Relaxed structures: MnPt2

In MnPt2, every Pt atom was replaced by Cu or Zn. Each began in the structure of MnPt2, and the atoms and the lattice relaxed within its symmetry.

MnCu2 (Pnma), spin-polarized, relaxed in PBEsol (VASP):
{"group": "Pnma", "cell": {"a": 5.132, "b": 3.556, "c": 7.742}, "sites": [["Cu", "4c", 0.1201, 0.25, 0.5871], ["Cu", "4c", 0.1303, 0.25, 0.2542], ["Mn", "4c", 0.1167, 0.25, 0.9249]]}

MnCu2 (Pnma), held on the lattice of MnPt2, spin-polarized, relaxed in PBEsol (VASP):
{"group": "Pnma", "cell": {"a": 5.454, "b": 3.868, "c": 8.138}, "sites": [["Cu", "4c", 0.1208, 0.25, 0.7532], ["Cu", "4c", 0.1269, 0.25, 0.0844], ["Mn", "4c", 0.1267, 0.25, 0.4194]]}
